Magnetic moments of HoMn4In4Sn2 (I-42m)

The starting structure is that of CeRu4Sn6 (I-42m), with Ce replaced by Ho, Ru replaced by Mn, and the Sn on one of its sites replaced by In.

Method
VASP relaxed the atoms and the lattice in PBE, with PBE PAW potentials (Mn_pv, In_d, Sn_d, Ho_3), a 520 eV cutoff, Gaussian smearing of 0.1 eV and 4×4×3 k-points along the computed cell's own vectors. The spins are collinear and spin–orbit coupling is left out, so no moment has an orbital part. An atom's moment is the part within a sphere round it, so the atoms' moments needn't add up to the cell's. In a test, such moments on V to Ni lay typically 0.2 to 0.4 μB from measured ordered moments. In a test, a search of spin orders like the one below ended with antiparallel spins for three in four known antiferromagnets, and with parallel ones for seven in eight ferromagnets.

Computing times, on virtual CPUs of a shared Intel Xeon server
Method | k-points | Work | Runs | Total CPU time
PBE (VASP) | 4×4×3 | 1 cell of 22 atoms, relaxed | 8 | 5.8 h
A total includes any relaxation, mostly from another method's geometry, and further runs for band edges, spin states, other properties or references, whose cells and meshes can differ.

The 4f electrons of Ho are frozen in the core, as in Ho³⁺, so no computed moment includes theirs. By Hund's rules the free ion has 10 μB, from spin and orbit together, and a crystal's field can lower that. The PBE formation energy is against the pure elements, each relaxed by the same method, and has no fitted corrections. In a test on known compounds, such values lay typically 0.05 eV per atom from measured enthalpies, and over 0.18 in one case of ten. It doesn't show whether the crystal is stable against other compounds.

Structure
The crystal is tetragonal (I-42m). Its 22-atom cell in extended XYZ format, in Å:
22
Lattice="6.7689 0 0 0 -6.7689 0 0 0 -10.1067" pbc="T T T"
Mn 5.727 -5.727 -5.669
Mn 1.042 -1.042 -5.669
Mn 2.343 -4.426 -9.491
Mn 1.042 -5.727 -4.438
Mn 2.343 -2.343 -0.616
Mn 4.426 -4.426 -0.616
Mn 5.727 -1.042 -4.438
Mn 4.426 -2.343 -9.491
In 1.242 -1.242 -2.805
In 2.142 -4.627 -2.249
In 1.242 -5.527 -7.302
In 5.527 -5.527 -2.805
In 4.627 -4.627 -7.858
In 5.527 -1.242 -7.302
In 4.627 -2.142 -2.249
In 2.142 -2.142 -7.858
Sn 0 -3.384 0
Sn 3.384 0 0
Sn 3.384 0 -5.053
Sn 0 -3.384 -5.053
Ho 0 0 0
Ho 3.384 -3.384 -5.053

Spin moments in μB, without the 4f electrons of Ho, in the same order of atoms:
PBE: 2.38 2.38 −2.38 2.38 −2.38 −2.38 2.38 −2.38 0.01 −0.01 0.01 0.01 −0.01 0.01 −0.01 −0.01 0.06 0.06 −0.06 −0.06 0.09 −0.09

Results
Property | Method and value
Net spin moment of the 22-atom cell, without the 4f electrons of Ho | PBE gives 0.00 μB
Formation energy | PBE gives 0.000 eV/atom
Volume | PBE gives 21.05 Å³ per atom

In PBE the state given has antiparallel spins that cancel, and no gap or one of under 0.1 eV. Its spins started with sizes of 4 μB on Mn. The cell was doubled to hold this order. The crystal was first relaxed from a start with parallel spins, and two other patterns of signs were then tried at that geometry. The lower lay 42 meV per atom of Mn below the first state, so it was relaxed in its turn and is the one given. The first had parallel spins, with a net moment of 17.92 μB for this cell. An order that wasn't tried may lie lower. The relaxation kept the symmetry of the atoms and their starting spins. Any distortions of under 0.02 Å were then averaged out.